Relaxed structures: Ir

In pure Ir, every Ir atom was replaced by Rh, Pt or Au. Each began in the structure of Ir, and the atoms and the lattice relaxed within its symmetry.

Ir (Fm-3m), relaxed in SCAN (GPAW):
{"group": "Fm-3m", "cell": {"a": 3.805}, "sites": [["Ir", "4a", 0, 0, 0]]}

Rh (Fm-3m), relaxed in PW91 (GPAW):
{"group": "Fm-3m", "cell": {"a": 3.843}, "sites": [["Rh", "4a", 0, 0, 0]]}

Rh (Fm-3m), relaxed in SCAN (GPAW):
{"group": "Fm-3m", "cell": {"a": 3.803}, "sites": [["Rh", "4a", 0, 0, 0]]}
